Ga4C (P-43m)

Ga4C was built from Fe4N (P-43m) by replacing Fe by Ga, then replacing N by C.

We optimised the atoms and lattice with plane-wave rev-vdW-DF2 in VASP, keeping the symmetry. For comparison we relaxed it with LDA (GPAW).

Computing times, on virtual CPUs of a shared server
Method | k-points | One run
rev-vdW-DF2 (VASP) | 9×9×9 | not given
LDA (GPAW) | 9×9×9 | 36 s on 2 CPUs
r2SCAN+rVV10 (VASP) | 9×9×9 | not given
One run is the wall time to compute the 5-atom cell from scratch, at fixed geometry with those k-points, plus any analysis of its bands, orbitals and charges, which differs between methods.

A machine-learned potential finds that this structure, once disturbed, distorts and gains at least 48 meV per atom. The density of states is a broadened average over interpolated bands, and can be 20% or more from the value at the Fermi level itself. rev-vdW-DF2: This metal's shear constants change too much with the k-mesh or smearing to give. The formation energy's elemental references include diamond-cubic C.

Property | Method and value
Formation energy (eV/atom) | rev-vdW-DF2 gives 0.487, LDA gives 0.539
Volume per atom (Å³) | rev-vdW-DF2 gives 16.36, LDA gives 15.46
Density of states at E_F (states/eV per atom) | rev-vdW-DF2 gives 0.32, LDA gives 0.31
Highest phonon at Γ (cm⁻¹) | rev-vdW-DF2 gives 436

It has no band gap in rev-vdW-DF2, and the states at the Fermi level are mainly Ga p and Ga s.

At 0 K, rev-vdW-DF2 finds it unstable against strain. In rev-vdW-DF2 it is unstable against its elements.

The crystal is cubic (P-43m). Its primitive cell in extended XYZ format, in Å:
5
Lattice="4.3413 0 0 0 4.3413 0 0 0 4.3413" pbc="T T T"
C 0 0 0
Ga 1.186 1.186 1.186
Ga 1.186 3.155 3.155
Ga 3.155 3.155 1.186
Ga 3.155 1.186 3.155